Crystal record: BiGa3Se6 (Pm)

BiGa3Se6 was derived from BiSb3Te6 (Pm; itself made from Sb2Te3 by substitution) by replacing Te by Se, then replacing Sb by Ga.

Method
The geometry is from r2SCAN+D3(BJ) (500 eV cutoff) under symmetry constraints. Values from the hybrid HSE06+D3(BJ) and rVV10 follow a separate relaxation.

Computing times, on virtual CPUs of a shared Intel Xeon server
Method | k-points | One run
r2SCAN+D3(BJ) | 5×8×3 | 3 min on 2 CPUs
rVV10 | 5×8×3 | 2.8 min on 1 CPU
HSE06+D3(BJ) | 3×4×2 | 2.2 min on 2 CPUs
One run is the wall time to compute the 10-atom cell from scratch, at fixed geometry with those k-points, plus any analysis of its bands, orbitals and charges, which differs between methods. Semilocal runs correct the energies, forces and stresses of HSE06+D3(BJ) for a coarse k-mesh, and a single run's time leaves them out.

An atom moved by 1.3 Å as the cell relaxed, so its bonds may not be those that it was built with. The cell's proportions changed by 25% as it relaxed. Spin-orbit coupling is left out of the properties listed below, though the crystal holds Bi. HSE06+D3(BJ): In tests on layered crystals, this functional made a layer's own lattice about 1% too small, and put the layers about 3% too close. The HSE06+D3(BJ) k-mesh is coarse, which can put its gap about 0.05 eV off. The density of states is a broadened average over interpolated bands, and can be 20% or more from the value at the Fermi level itself.

Structure
The crystal is monoclinic (Pm). Its primitive cell in POSCAR format:
BiGa3Se6
1.0
6.7964 0 -0.7893
0 3.8797 0
-3.2913 0 10.1049
Ga Se Bi
3 6 1
Direct
0.6968 0 0.7637
0.3819 0 0.2267
0.2056 0.5 0.7853
0.7667 0 0.3538
0.2977 0 0.6732
0.8983 0 0
0.28 0.5 0.3345
0.802 0.5 0.6594
0.3526 0.5 0.0307
0.8183 0.5 0.1727

Stability
At 0 K, r2SCAN+D3(BJ) finds a vibration that is very soft or unstable.

Properties
Property | r2SCAN+D3(BJ) | HSE06+D3(BJ) | rVV10
Band gap (eV) | 0.24 | 0.49 | 0.00
Formation energy (eV/atom) | −0.537 | −0.533 | −0.428
Volume per atom (Å³) | 25.64 | 24.39 | 26.85
Density of states at E_F (states/eV per atom) | n/a | n/a | 0.12
Highest phonon at Γ (cm⁻¹) | 299 | n/a | 271